Relaxed structures: CuI

In a sheet of CuI, every I atom was replaced by Cl or Br. Each began in the structure of CuI, and the atoms and the in-plane lattice relaxed within its symmetry.

A sheet of CuI, relaxed in rSCAN (VASP):
4
Lattice="0 4.0787 0 -4.0787 0 0 0 0 16.4673" pbc="T T F"
I -2.039 0 6.543
Cu 0 0 8.234
Cu -2.039 2.039 8.234
I 0 2.039 9.925

A sheet of CuI, relaxed in LDA (SIESTA):
4
Lattice="0 3.9627 0 -3.9627 0 0 0 0 16.4673" pbc="T T F"
I -1.981 0 6.497
Cu 0 0 8.234
Cu -1.981 1.981 8.234
I 0 1.981 9.97

A sheet of CuCl, unstable to distortion according to a learned potential, relaxed in PBE (VASP):
4
Lattice="0 3.7821 0 -3.7821 0 0 0 0 16.1039" pbc="T T F"
Cl -1.891 0 6.565
Cu 0 0 8.052
Cu -1.891 1.891 8.052
Cl 0 1.891 9.539

A sheet of CuCl, unstable to distortion according to a learned potential, relaxed in rSCAN (VASP):
4
Lattice="0 3.7336 0 -3.7336 0 0 0 0 16.1039" pbc="T T F"
Cl -1.867 0 6.578
Cu 0 0 8.052
Cu -1.867 1.867 8.052
Cl 0 1.867 9.526

A sheet of CuCl, unstable to distortion according to a learned potential, relaxed in LDA (SIESTA):
4
Lattice="0 3.6283 0 -3.6283 0 0 0 0 16.1039" pbc="T T F"
Cl -1.814 0 6.542
Cu 0 0 8.052
Cu -1.814 1.814 8.052
Cl 0 1.814 9.562

A sheet of CuBr, relaxed in PBE (VASP) (doubtful):
4
Lattice="0 3.8869 0 -3.8869 0 0 0 0 16.2282" pbc="T T F"
Br -1.943 0 6.496
Cu 0 0 8.114
Cu -1.943 1.943 8.114
Br 0 1.943 9.732

A sheet of CuBr, relaxed in rSCAN (VASP):
4
Lattice="0 3.8347 0 -3.8347 0 0 0 0 16.2282" pbc="T T F"
Br -1.917 0 6.508
Cu 0 0 8.114
Cu -1.917 1.917 8.114
Br 0 1.917 9.72

A sheet of CuBr, relaxed in LDA (SIESTA):
4
Lattice="0 3.7138 0 -3.7138 0 0 0 0 16.2282" pbc="T T F"
Br -1.857 0 6.466
Cu 0 0 8.114
Cu -1.857 1.857 8.114
Br 0 1.857 9.762

A sheet of CuBr, held on the lattice of CuI, relaxed in PBE (VASP):
4
Lattice="0 4.1202 0 -4.1202 0 0 0 0 16.4673" pbc="T T F"
Br -2.06 0 6.753
Cu 0 0 8.234
Cu -2.06 2.06 8.234
Br 0 2.06 9.714

A sheet of CuBr, held on the lattice of CuI, relaxed in rSCAN (VASP):
4
Lattice="0 4.0768 0 -4.0768 0 0 0 0 16.4673" pbc="T T F"
Br -2.038 0 6.767
Cu 0 0 8.234
Cu -2.038 2.038 8.234
Br 0 2.038 9.7

A sheet of CuBr, held on the lattice of CuI, relaxed in LDA (SIESTA):
4
Lattice="0 3.9628 0 -3.9628 0 0 0 0 16.4673" pbc="T T F"
Br -1.981 0 6.73
Cu 0 0 8.234
Cu -1.981 1.981 8.234
Br 0 1.981 9.737
